Orthorhombic Mn2Fe5Pt from first principles

This crystal was built from Mn2Fe5Ni (Amm2; itself made from Fe by substitution) by replacing Ni by Pt.

Structure relaxed by PBEsol in the program VASP. Relaxed separately: the machine-learned potential PET-OMat-S.

Computing times, on virtual CPUs of a shared server
Method | k-points | One run
PBEsol (VASP) | 10×9×9 | 4 min on 16 CPUs
PET-OMat-S | n/a | under 1 s on 1 CPU
One run is the wall time to compute the 8-atom cell from scratch, at fixed geometry with those k-points, plus any analysis of its bands, orbitals and charges, which differs between methods.

The density of states is a broadened average over interpolated bands, and can be 20% or more from the value at the Fermi level itself. The formation energy's elemental references include antiferromagnetic fcc Mn. Bulk Mn2Fe5Pt was computed with parallel spins. At its relaxed geometry under PBEsol, one antiparallel start ends about 250 meV per magnetic atom higher, and no other order was tried.

The crystal is orthorhombic (Amm2). Its primitive cell in JSON:
{"lattice_angstrom": [[4.0127, 0.0, 0.0], [0.0, 2.8699, 4.0406], [0.0, -2.8699, 4.0406]], "species": ["Mn", "Mn", "Fe", "Fe", "Fe", "Fe", "Fe", "Pt"], "fractional": [[0.5, 0.748, 0.748], [0.0, 0.4997, 0.4997], [0.0, 0.5168, 0.9834], [0.0, 0.9834, 0.5168], [0.5, 0.2492, 0.7508], [0.0, 0.0011, 0.0011], [0.5, 0.7508, 0.2492], [0.5, 0.2511, 0.2511]]}

Property | PBEsol | PET-OMat-S
Formation energy (eV/atom) | 0.072 | 0.042
Spin moment per atom (μB) | 1.95 | n/a
Volume per atom (Å³) | 11.63 | 12.03
Bulk modulus (GPa) | n/a | 177
Density of states at E_F (states/eV per atom) | 1.27 | n/a

It has no band gap in PBEsol, and the states at the Fermi level are mainly Fe d and Mn d.

At 0 K, PET-OMat-S finds no imaginary vibration in a supercell of 64 atoms. In PBEsol it is unstable against its elements.